Relaxed structures: Nb2O5

The amount of Y in Nb2O5 was varied, by putting it in place of one Nb atom in cells of 42, 28 and 14 atoms. In each cell the atoms and the lattice relaxed.

Y substituting for Nb in Nb2O5 (C2/c), 8.33% Y, spin-polarized, relaxed in r2SCAN:
42
Lattice="1.4537 -4.9215 -5.4472 -4.9744 2.485 -5.4745 6.4403 7.4168 -0.0228" pbc="T T T"
Nb 0.76 3.723 -9.548
O 2.531 4.422 -9.505
O -0.216 0.308 -8.946
O 3.637 2.177 -8.384
O -2.786 -0.244 -8.338
O 0.787 2.738 -8.074
O -1.636 2.006 -7.599
O 4.593 4.659 -7.51
Nb 0.023 -3.551 -6.857
O 1.818 0.546 -6.875
Nb 3.572 1.171 -6.874
Nb -0.004 6.147 -6.85
Nb 3.626 6.22 -6.855
Nb -0.045 1.209 -6.838
O 1.814 5.56 -6.814
O -1 -0.322 -6.146
O 5.332 2.224 -6.121
O -0.895 4.662 -6.089
O 3.14 2.824 -5.737
O 2.799 -2.104 -5.563
O 2.926 7.763 -5.637
O -0.015 7.272 -5.411
O -0.018 -2.648 -5.279
O 0.021 2.204 -5.342
O 3.916 0.364 -4.807
O 3.933 5.376 -4.78
O -2.477 2.774 -4.631
Nb 2.964 3.825 -4.172
Nb -0.702 -1.161 -4.052
Nb 2.892 -1.132 -4.082
Nb -0.715 3.734 -4.132
O 1.155 4.339 -4.144
Nb 2.887 8.654 -4.067
O 1.097 -0.459 -3.987
O -1.768 0.36 -3.397
O 4.643 2.786 -3.383
O 2.339 2.218 -3.156
O -0.59 2.743 -2.567
O 5.698 5.193 -2.644
O 3.194 4.606 -2.094
O 0.028 0.314 -1.278
Y 2.051 1.087 -1.27

Y substituting for Nb in Nb2O5 (C2/c), 8.33% Y, spin-polarized, relaxed in PBEsol:
42
Lattice="1.4618 -4.9037 -5.4335 -4.9845 2.4594 -5.441 6.4565 7.3718 -0.0114" pbc="T T T"
Nb 0.79 3.683 -9.581
O 2.548 4.392 -9.478
O -0.247 0.282 -8.883
O -2.793 -0.233 -8.285
O 3.672 2.198 -8.299
O 0.761 2.703 -8.079
O -1.634 1.985 -7.551
O 4.621 4.619 -7.482
Nb -0.008 -3.716 -6.803
O 1.841 0.553 -6.835
Nb -0.011 1.206 -6.819
Nb 3.608 1.201 -6.771
O 1.828 5.499 -6.784
Nb 0.005 6.083 -6.824
Nb 3.642 6.145 -6.799
O -0.998 -0.323 -6.112
O 5.363 2.157 -6.092
O -0.899 4.628 -6.047
O 2.912 2.8 -5.683
O 2.941 7.669 -5.578
O 2.817 -2.102 -5.535
O 0.02 7.177 -5.358
O -0.01 -2.651 -5.292
O 0.013 2.21 -5.318
O 3.936 0.363 -4.79
O 3.959 5.322 -4.783
O -2.486 2.744 -4.617
Nb 2.894 3.814 -4.176
Nb -0.676 -1.178 -4.096
Nb -0.714 3.683 -4.062
O 1.099 4.369 -4.052
Nb 2.904 -1.143 -4.045
O 1.107 -0.454 -3.977
Nb 2.9 8.609 -4.032
O -1.772 0.32 -3.386
O 4.667 2.798 -3.408
O 2.548 2.266 -3.054
O 5.703 5.12 -2.663
O -0.645 2.65 -2.558
O 3.221 4.612 -2.06
O 0.097 0.306 -1.287
Y 2.088 1.108 -1.269

Y substituting for Nb in Nb2O5 (C2/c), 12.5% Y, spin-polarized, relaxed in r2SCAN:
28
Lattice="-6.4566 2.458 0.0423 1.5223 4.971 -5.5266 1.498 -4.9233 -5.4897" pbc="T T T"
Nb -1.977 1.324 -9.601
O -3.782 1.994 -9.461
O -0.207 0.309 -8.991
O -2.729 -0.291 -8.393
O 0.897 2.717 -8.123
O -1.598 2.017 -7.666
Nb -2.783 -1.21 -6.858
O 1.632 0.362 -6.873
Nb 0.017 1.221 -6.842
Y -2.834 3.621 -6.804
O -1.039 -0.312 -6.129
O -0.824 4.714 -6.115
O -3.465 0.399 -5.731
O -3.59 5.334 -5.629
O 0.054 -2.651 -5.348
O 0.034 2.269 -5.339
O -2.467 -2.112 -4.789
O -2.448 2.829 -4.693
Nb -3.552 1.357 -4.182
Nb -0.707 -1.27 -4.09
O 1.081 -0.525 -4.092
Nb -0.609 3.756 -4.083
O -1.792 0.307 -3.388
O -3.952 -0.22 -3.109
O -0.699 2.695 -2.624
O -3.233 2.172 -2.031
O 0.371 0.6 -1.351
Nb -1.452 1.212 -1.346

Y substituting for Nb in Nb2O5 (C2/c), 12.5% Y, spin-polarized, relaxed in PBEsol:
28
Lattice="-6.4629 2.4629 0.0239 1.4971 4.9516 -5.4889 1.4886 -4.9211 -5.4632" pbc="T T T"
Nb -2.017 1.309 -9.546
O -3.819 1.975 -9.432
O -0.242 0.3 -8.945
O -2.748 -0.283 -8.344
O 0.833 2.698 -8.096
O -1.637 2.003 -7.63
O 1.617 0.36 -6.854
Nb -2.798 -1.217 -6.808
Nb -0.011 1.201 -6.828
Y -2.854 3.606 -6.768
O -1.06 -0.319 -6.102
O -0.854 4.692 -6.071
O -3.496 0.382 -5.687
O -3.609 5.309 -5.602
O 0.039 -2.648 -5.334
O 0.006 2.267 -5.332
O -2.486 -2.103 -4.778
O -2.464 2.819 -4.67
Nb -0.716 -1.271 -4.108
O 1.061 -0.515 -4.069
Nb -3.585 1.358 -4.144
Nb -0.636 3.75 -4.085
O -1.786 0.325 -3.377
O -3.902 -0.201 -3.067
O -0.719 2.67 -2.626
O -3.245 2.17 -2.027
Nb -1.454 1.205 -1.358
O -6.098 3.064 -1.308

Y substituting for Nb in Nb2O5 (C2/c), 25% Y, spin-polarized, relaxed in r2SCAN:
14
Lattice="-0.0543 5.0341 -0.0659 1.5102 0.058 -5.5792 -6.5868 -2.4445 0.0449" pbc="T T T"
O -0.065 2.385 -5.499
O -2.608 3.022 -4.803
Nb -3.699 1.533 -4.255
Nb -0.689 3.727 -4.257
O -5.511 2.113 -4.089
O -1.782 0.367 -3.504
O -3.903 -0.028 -3.039
O -0.779 2.764 -2.754
O -3.318 2.014 -2.214
O 0.117 0.498 -1.421
Nb -1.568 1.142 -1.397
Y -4.432 -1.258 -1.247
O -2.46 -0.264 -0.539
O -5.221 0.52 -0.182

Y substituting for Nb in Nb2O5 (C2/c), 25% Y, spin-polarized, relaxed in PBEsol:
14
Lattice="-0.0499 5.0221 -0.0628 1.4774 0.0558 -5.5501 -6.5634 -2.4447 0.0113" pbc="T T T"
O -0.107 2.412 -5.498
O -2.618 3.001 -4.785
Nb -3.674 1.499 -4.244
Nb -0.714 3.77 -4.236
O -5.492 2.067 -4.09
O -1.816 0.351 -3.498
O -3.908 -0.081 -3.053
O -0.828 2.759 -2.75
O -3.318 1.993 -2.213
O 0.127 0.518 -1.445
Nb -1.563 1.169 -1.409
Y -4.399 -1.282 -1.246
O -2.453 -0.245 -0.531
O -5.187 0.502 -0.213
